Relaxed structures: MgGeP2

The amount of Pb in MgGeP2 was varied, by putting it in place of one Ge atom in cells of 32 and 16 atoms. In each cell the atoms and the lattice relaxed.

MgGeP2 (I-42d), relaxed in SOGGA (VASP):
{"group": "I-42d", "cell": {"a": 5.767, "c": 10.442}, "sites": [["Ge", "4b", 0, 0, 0.5], ["Mg", "4a", 0, 0, 0], ["P", "8d", 0.219, 0.75, 0.625]]}

MgGeP2 (I-42d), relaxed in HISS+SOC (our DFT code):
{"group": "I-42d", "cell": {"a": 5.739, "c": 10.558}, "sites": [["Ge", "4b", 0, 0, 0.5], ["Mg", "4a", 0, 0, 0], ["P", "8d", 0.2177, 0.75, 0.625]]}

Pb substituting for Ge in MgGeP2 (I-42d), 12.5% Pb, relaxed in HSE06 (our DFT code):
{"group": "I-4", "cell": {"a": 8.181, "c": 21.529}, "sites": [["Ge", "2b", 0, 0, 0.5], ["Ge", "2c", 0, 0.5, 0.25], ["Ge", "2d", 0, 0.5, 0.75], ["Ge", "8g", 0.2429, 0.2449, 0.6273], ["Mg", "4e", 0, 0, 0.2443], ["Mg", "4f", 0, 0.5, 0.0006], ["Mg", "8g", 0.2453, 0.2469, 0.3722], ["P", "8g", 0.0139, 0.2597, 0.6915], ["P", "8g", 0.0152, 0.7665, 0.4374], ["P", "8g", 0.0156, 0.7457, 0.9302], ["P", "8g", 0.0177, 0.2692, 0.1864], ["Pb", "2a", 0, 0, 0]]}

Pb substituting for Ge in MgGeP2 (I-42d), 12.5% Pb, relaxed in PBEsol (our DFT code):
{"group": "I-4", "cell": {"a": 8.189, "c": 21.399}, "sites": [["Ge", "2b", 0, 0, 0.5], ["Ge", "2c", 0, 0.5, 0.25], ["Ge", "2d", 0, 0.5, 0.75], ["Ge", "8g", 0.2425, 0.2446, 0.6274], ["Mg", "4e", 0, 0, 0.2434], ["Mg", "4f", 0, 0.5, 0.0009], ["Mg", "8g", 0.2447, 0.2465, 0.3719], ["P", "8g", 0.0138, 0.2588, 0.692], ["P", "8g", 0.0149, 0.7663, 0.4375], ["P", "8g", 0.015, 0.7445, 0.9296], ["P", "8g", 0.0176, 0.2695, 0.1861], ["Pb", "2a", 0, 0, 0]]}

Pb substituting for Ge in MgGeP2 (I-42d), 12.5% Pb, relaxed in r2SCAN (our DFT code):
{"group": "I-4", "cell": {"a": 8.188, "c": 21.541}, "sites": [["Ge", "2b", 0, 0, 0.5], ["Ge", "2c", 0, 0.5, 0.25], ["Ge", "2d", 0, 0.5, 0.75], ["Ge", "8g", 0.2427, 0.2447, 0.6274], ["Mg", "4e", 0, 0, 0.2441], ["Mg", "4f", 0, 0.5, 0.0006], ["Mg", "8g", 0.2451, 0.2468, 0.3721], ["P", "8g", 0.0137, 0.2593, 0.6917], ["P", "8g", 0.0151, 0.7664, 0.4375], ["P", "8g", 0.0156, 0.7447, 0.9298], ["P", "8g", 0.0177, 0.2692, 0.1864], ["Pb", "2a", 0, 0, 0]]}

Pb substituting for Ge in MgGeP2 (I-42d), 12.5% Pb, relaxed in SOGGA (VASP):
{"group": "I-4", "cell": {"a": 8.186, "c": 21.182}, "sites": [["Ge", "2b", 0, 0, 0.5], ["Ge", "2c", 0, 0.5, 0.25], ["Ge", "2d", 0, 0.5, 0.75], ["Ge", "8g", 0.2423, 0.2444, 0.6274], ["Mg", "4e", 0, 0, 0.2426], ["Mg", "4f", 0, 0.5, 0.0011], ["Mg", "8g", 0.2446, 0.2461, 0.3716], ["P", "8g", 0.0145, 0.2589, 0.6923], ["P", "8g", 0.0152, 0.767, 0.4375], ["P", "8g", 0.0153, 0.7448, 0.9295], ["P", "8g", 0.0181, 0.2704, 0.1859], ["Pb", "2a", 0, 0, 0]]}

Pb substituting for Ge in MgGeP2 (I-42d), 12.5% Pb, relaxed in HISS+SOC (our DFT code):
{"group": "I-4", "cell": {"a": 8.143, "c": 21.419}, "sites": [["Ge", "2b", 0, 0, 0.5], ["Ge", "2c", 0, 0.5, 0.25], ["Ge", "2d", 0, 0.5, 0.75], ["Ge", "8g", 0.2431, 0.2451, 0.6273], ["Mg", "4e", 0, 0, 0.2447], ["Mg", "4f", 0, 0.5, 0.0006], ["Mg", "8g", 0.2456, 0.2472, 0.3723], ["P", "8g", 0.0145, 0.2607, 0.6913], ["P", "8g", 0.016, 0.7673, 0.4374], ["P", "8g", 0.0164, 0.7473, 0.9305], ["P", "8g", 0.0185, 0.2698, 0.1865], ["Pb", "2a", 0, 0, 0]]}

Pb substituting for Ge in MgGeP2 (I-42d), 25% Pb, relaxed in HSE06 (our DFT code):
16
Lattice="-2.9028 2.9027 -5.4672 2.9028 -2.9027 -5.4672 -5.8075 -5.8075 0" pbc="T T T"
Pb -2.904 -5.807 -8.183
Mg -0.001 -2.903 -8.163
P -1.457 -1.28 -6.881
P -4.484 -4.431 -6.69
Mg -2.863 -2.886 -5.47
Mg 2.862 -2.92 -5.47
Ge -5.732 0.025 -5.469
Ge -0.074 -0.026 -5.469
P -4.39 -1.341 -4.179
P -1.417 1.34 -4.179
P -1.248 -4.368 -4.118
P 1.247 -1.439 -4.118
Mg -2.904 -5.807 -2.757
Ge -0.001 -2.903 -2.759
P -1.447 -1.624 -1.414
P -4.228 -4.28 -1.222

Pb substituting for Ge in MgGeP2 (I-42d), 25% Pb, relaxed in PBEsol (our DFT code):
16
Lattice="-2.9037 2.904 -5.4438 2.9037 -2.904 -5.4438 -5.8086 -5.8092 0" pbc="T T T"
Pb -2.905 -5.809 -8.144
Mg 0 -2.904 -8.116
P -1.46 -1.28 -6.854
P -4.492 -4.42 -6.653
Mg -2.857 -2.89 -5.447
Mg 2.857 -2.919 -5.447
Ge -5.728 0.022 -5.445
Ge -0.08 -0.023 -5.445
P -4.377 -1.339 -4.163
P -1.431 1.339 -4.163
P -1.248 -4.372 -4.104
P 1.247 -1.436 -4.104
Mg -2.905 -5.809 -2.755
Ge 0 -2.904 -2.751
P -1.444 -1.624 -1.41
P -4.221 -4.293 -1.209

Pb substituting for Ge in MgGeP2 (I-42d), 25% Pb, relaxed in r2SCAN (our DFT code):
16
Lattice="-2.9052 2.9051 -5.4743 2.9052 -2.9051 -5.4743 -5.8128 -5.8127 0" pbc="T T T"
Pb -2.907 -5.812 -8.194
Mg -0.001 -2.906 -8.172
P -1.459 -1.283 -6.892
P -4.495 -4.43 -6.691
Mg -2.864 -2.889 -5.478
Mg 2.863 -2.922 -5.478
Ge -5.734 0.026 -5.476
Ge -0.078 -0.027 -5.476
P -4.386 -1.337 -4.19
P -1.426 1.335 -4.19
P -1.25 -4.372 -4.123
P 1.249 -1.439 -4.123
Mg -2.907 -5.812 -2.761
Ge -0.001 -2.906 -2.763
P -1.448 -1.623 -1.417
P -4.225 -4.289 -1.217

Pb substituting for Ge in MgGeP2 (I-42d), 25% Pb, relaxed in SOGGA (VASP):
16
Lattice="-2.9007 2.9015 -5.3962 2.9007 -2.9015 -5.3962 -5.8017 -5.8032 0" pbc="T T T"
Pb -2.901 -5.803 -8.069
Mg 0 -2.902 -8.033
P -1.461 -1.27 -6.795
P -4.488 -4.417 -6.594
Mg -2.853 -2.886 -5.4
Mg 2.852 -2.917 -5.4
Ge -5.718 0.019 -5.398
Ge -0.083 -0.019 -5.398
P -1.238 -4.369 -4.074
P 1.238 -1.434 -4.074
P -4.374 -1.339 -4.122
P -1.428 1.339 -4.122
Mg -2.901 -5.803 -2.74
Ge 0 -2.902 -2.732
P -1.44 -1.631 -1.399
P -4.214 -4.288 -1.198

Pb substituting for Ge in MgGeP2 (I-42d), 25% Pb, relaxed in HISS+SOC (our DFT code):
16
Lattice="-2.8895 2.89 -5.4334 2.8895 -2.89 -5.4334 -5.7795 -5.7806 0" pbc="T T T"
Pb -2.89 -5.78 -8.134
Mg 0 -2.89 -8.113
P -1.45 -1.265 -6.837
P -4.457 -4.425 -6.655
Mg -2.852 -2.873 -5.436
Mg 2.852 -2.907 -5.436
Ge -5.708 0.026 -5.435
Ge -0.072 -0.026 -5.435
P -1.233 -4.347 -4.092
P 1.233 -1.434 -4.092
P -4.383 -1.338 -4.149
P -1.396 1.338 -4.149
Mg -2.89 -5.78 -2.739
Ge 0 -2.89 -2.741
P -1.439 -1.625 -1.403
P -4.212 -4.246 -1.221
